Relaxed structures: Sn2CSi

Films of Sn2CSi with (11-20) faces were cut to different thicknesses. Each has the bulk's composition, and bare surfaces. Indices refer to the conventional cell of the ordered crystal (P3m1). The in-plane lattice was held at the bulk's, and all atoms relaxed.

The (11-20) surface of Sn2CSi (P3m1), 3.9 Å film, relaxed in PBE (GPAW):
8
Lattice="6.5999 0 0 0 6.7747 0 0 0 14.9565" pbc="T T F"
Si 6.092 3.566 5.919
Sn 3.785 3.667 7.096
C 2.702 5.436 7.178
Sn 0.621 5.398 7.321
Sn 0.621 2.011 7.636
C 2.702 2.048 7.778
Sn 3.785 0.279 7.86
Si 6.092 0.178 9.037

The (11-20) surface of Sn2CSi (P3m1), 5.9 Å film, relaxed in PBE (GPAW):
12
Lattice="6.5999 0 0 0 6.7747 0 0 0 16.9129" pbc="T T F"
Si 6.213 3.072 5.952
Sn 0.638 5.435 6.572
C 2.732 5.568 6.805
Sn 3.771 3.698 6.873
Sn 3.418 0.112 8.456
Si 6.091 0.102 8.456
C 2.819 2.339 8.456
Sn 0.563 2.548 8.456
Sn 3.771 3.698 10.04
C 2.732 5.568 10.108
Sn 0.638 5.435 10.341
Si 6.213 3.072 10.961

The (11-20) surface of Sn2CSi (P3m1), 7.8 Å film, relaxed in PBE (GPAW):
16
Lattice="6.5999 0 0 0 6.7747 0 0 0 18.8694" pbc="T T F"
Si 6.19 3.148 5.809
Sn 0.641 5.357 6.731
Sn 3.859 3.671 6.993
C 2.717 5.465 7.044
Sn 0.599 2.434 8.213
C 2.831 2.309 8.403
Sn 3.441 0.106 8.516
Si 6.121 0.092 8.499
Sn 3.441 3.494 10.353
Si 6.121 3.479 10.371
C 2.831 5.696 10.467
Sn 0.599 5.821 10.656
C 2.717 2.078 11.826
Sn 3.859 0.284 11.876
Sn 0.641 1.969 12.139
Si 6.19 6.536 13.06
